Computed properties of Ga2Al3PAs4 (I-4m2)

The starting structure is that of AlAs (F-43m), with 1/5 of the As replaced by P and 2/5 of the Al replaced by Ga in one ordered arrangement.

Structure relaxed by PBEsol in the program VASP. Relaxed separately: the machine-learned potential PET-MAD-S 1.6.

Computing times, on virtual CPUs of a shared server
Method | k-points | One run
PBEsol (VASP) | 6×6×6 | 2.4 min on 1 CPU
PET-MAD-S 1.6 | n/a | under 1 s on 1 CPU
One run is the wall time to compute the 10-atom cell from scratch, at fixed geometry with those k-points, plus any analysis of its bands, orbitals and charges, which differs between methods.

The formation energy's elemental references include orthorhombic P.

The crystal is tetragonal (I-4m2). Its primitive cell in extended XYZ format, in Å:
10
Lattice="0 -3.9879 0 -3.9879 0 0 1.9939 -1.9939 -14.0324" pbc="T T T"
Al -1.994 -1.994 -8.341
Al 0 -3.988 -5.691
Al 0 0 0
P -1.994 -3.988 -7.016
Ga 0 -3.988 -11.184
Ga -1.994 -1.994 -2.848
As 0 -1.994 -9.763
As 0 -1.994 -4.269
As -1.994 -3.988 -1.424
As -1.994 -3.988 -12.608

Ga has 4 As at 2.45 Å.

Band gap (eV): PBEsol gives 1.12
Formation energy (eV/atom): PBEsol gives −0.405, PET-MAD-S 1.6 gives −0.565
Volume per atom (Å³): PBEsol gives 22.32, PET-MAD-S 1.6 gives 22.40
Bulk modulus (GPa): PBEsol gives 74, PET-MAD-S 1.6 gives 68
Harmonic-mean electron mass (m_e): PBEsol gives 0.137
Harmonic-mean hole mass (m_e): PBEsol gives 0.19
Shear modulus (GPa): PBEsol gives 42, PET-MAD-S 1.6 gives 41
Highest TO phonon at Γ (cm⁻¹): PBEsol gives 423, PET-MAD-S 1.6 gives 432

In PBEsol the gap is direct; the valence edge is mainly As p.

At 0 K, PBEsol finds no imaginary vibration at the zone centre.